Crystal record: Sr2CaBr6 (C2/m)

This crystal was modelled from Sr2CaI6 (C2/m) by replacing I by Br.

HSE06+D3: hybrid DFT (VASP), gave the structure
r2SCAN+D3(BJ): meta-GGA DFT (VASP), relaxed for itself
PET-OMat-S+D3(BJ): machine-learned potential, relaxed for itself
GLLB-SC: DFT with a model potential (GPAW), at the HSE06+D3 geometry

Computing times, on virtual CPUs of a shared Intel Xeon server
Method | k-points | One run
HSE06+D3 (VASP) | 4×2×4 | not given
r2SCAN+D3(BJ) (VASP) | 5×3×5 | not given
GLLB-SC (GPAW) | 5×3×5 | 8.8 min on 2 CPUs
TASK (GPAW) | 5×3×5 | 6.9 min on 4 CPUs
r2SCAN0 (VASP) | 3×2×3 | not given
PET-OMat-S+D3(BJ) | n/a | under 1 s on 1 CPU
One run is the wall time to compute the 9-atom cell from scratch, at fixed geometry with those k-points, plus any analysis of its bands, orbitals and charges, which differs between methods. Semilocal runs correct the energies, forces and stresses of HSE06+D3 (VASP) for a coarse k-mesh, and a single run's time leaves them out.

The formation energy's elemental references include the Br2 molecule. HSE06+D3 (VASP): In tests on layered crystals, this functional mostly had a layer's own lattice within 1%, but put the layers 2 to 3% too far apart. The HSE06+D3 k-mesh is coarse, which can put its gap about 0.05 eV off.

Property | Method and value
Band gap (eV) | HSE06+D3 gives 5.46, r2SCAN+D3(BJ) gives 4.90, GLLB-SC gives 7.73
Formation energy (eV/atom) | r2SCAN+D3(BJ) gives −2.567, PET-OMat-S+D3(BJ) gives −2.391
Volume per atom (Å³) | HSE06+D3 gives 34.63, r2SCAN+D3(BJ) gives 33.91, PET-OMat-S+D3(BJ) gives 33.70
Bulk modulus (GPa) | PET-OMat-S+D3(BJ) gives 20
Harmonic-mean electron mass (m_e) | r2SCAN+D3(BJ) gives 0.407

In HSE06+D3 the gap is nearly direct; the valence edge is mainly Br p.

At 0 K, PET-OMat-S+D3(BJ) finds no imaginary vibration in a supercell of 72 atoms.

The crystal is monoclinic (C2/m). Its primitive cell in POSCAR format:
Sr2CaBr6
1.0
0 4.5381 0
-0.7226 0 7.8199
8.6877 -2.2691 1.0338
Ca Sr Br
1 2 6
Direct
0 0 0
0.31 0.7256 0.62
0.69 0.2744 0.38
0.1668 0.0042 0.3336
0.8332 0.9958 0.6664
0.1604 0.5221 0.3207
0.8396 0.4779 0.6793
0.5136 0.2358 0.0271
0.4864 0.7642 0.9729

Sr has 7 Br at 3.02 to 3.28 Å; Ca has 6 Br at 2.92 to 2.94 Å.